Orthorhombic SnCd2F6 from first principles

This crystal was built from PbCd2F6 (I4/mmm; itself made from CdF2 by substitution) by replacing Pb by Sn, then rearranging the Cd and Sn atoms into a pattern of space group Cmcm.

PBE: plane-wave DFT (VASP), gave the structure
r2SCAN0: hybrid DFT (VASP), at the PBE geometry
PET-MAD-S 1.6: machine-learned potential, relaxed for itself

Computing times, on virtual CPUs of a shared server
Method | k-points | One run
PBE (VASP) | 4×4×4 | 3.8 min on 8 CPUs
r2SCAN+rVV10 (VASP) | 4×4×4 | 20 min on 8 CPUs
r2SCAN0 (VASP) | 2×2×2 | 11 min on 6 CPUs
PET-MAD-S 1.6 | n/a | under 1 s on 1 CPU
One run is the wall time to compute the 18-atom cell from scratch, at fixed geometry with those k-points, plus any analysis of its bands, orbitals and charges, which differs between methods.

A machine-learned potential finds that this structure, once disturbed, distorts and gains at least 7 meV per atom.

The crystal is orthorhombic (Cmcm). Its primitive cell in extended XYZ format, in Å:
18
Lattice="-3.9631 3.9631 0 -3.9869 -3.9869 0 1.9934 1.9934 8.4057" pbc="T T T"
F -5.913 -0.019 1.562
F -2.037 -0.005 1.562
F -3.915 2.029 7.122
F -0.048 1.934 7.122
F -2.029 3.915 7.122
F -1.934 0.048 7.122
F -2.026 3.97 4.277
F -1.938 -0.007 4.277
F -3.97 2.026 4.277
F 0.007 1.938 4.277
F -3.968 1.926 1.562
F -3.982 -1.949 1.562
Cd -1.982 1.982 2.923
Cd -1.993 -1.993 2.916
Cd 0 0 5.705
Cd -3.975 -0.012 0.134
Sn -3.975 -0.012 5.678
Sn 0 0 0.161

At 0 K, PET-MAD-S 1.6 finds it unstable, with imaginary vibration in a supercell of 72 atoms (down to 37i cm⁻¹).

Property | PBE | r2SCAN0 | PET-MAD-S 1.6
Band gap (eV) | 2.25 | 4.56 | n/a
Formation energy (eV/atom) | −2.192 | n/a | −2.441
Volume per atom (Å³) | 14.76 | n/a | 14.01
Bulk modulus (GPa) | n/a | n/a | 98

In PBE the gap is indirect; the valence edge is mainly F p and Sn s; the conduction edge is mainly Cd s and F p.